Relaxed structures: WMoAl10

One point defect at a time was put into WMoAl10: Al vacancy (site 2 of 5); Al vacancy (site 5 of 5). The perfect cell has 36 atoms. Its lattice was held, and the atoms relaxed.

A neutral Al vacancy (site 2 of 5) in WMoAl10 (P312), 36-atom cell, relaxed in PBE (VASP):
{"group": "R32", "cell": {"a": 8.509, "c": 26.641}, "sites": [["Al", "3a", 0, 0, 0], ["Al", "6c", 0, 0, 0.1664], ["Al", "6c", 0, 0, 0.3341], ["Al", "9d", 0, 0.6666, 0], ["Al", "9e", 0, 0.3236, 0.5], ["Al", "18f", 0.1071, 0.8894, 0.5803], ["Al", "18f", 0.1085, 0.2246, 0.9167], ["Al", "18f", 0.109, 0.5547, 0.9163], ["Mo", "9e", 0, 0.6513, 0.5], ["W", "9d", 0, 0.3335, 0]]}

A neutral Al vacancy (site 5 of 5) in WMoAl10 (P312), 36-atom cell, relaxed in PBE (VASP):
{"group": "R32", "cell": {"a": 8.509, "c": 26.641}, "sites": [["Al", "6c", 0, 0, 0.1665], ["Al", "9d", 0, 0.3322, 0], ["Al", "9d", 0, 0.6654, 0], ["Al", "9e", 0, 0.6792, 0.5], ["Al", "18f", 0.1046, 0.2179, 0.5809], ["Al", "18f", 0.1076, 0.8867, 0.9166], ["Al", "18f", 0.1083, 0.2207, 0.2495], ["Mo", "9e", 0, 0.3497, 0.5], ["W", "3a", 0, 0, 0], ["W", "6c", 0, 0, 0.334]]}
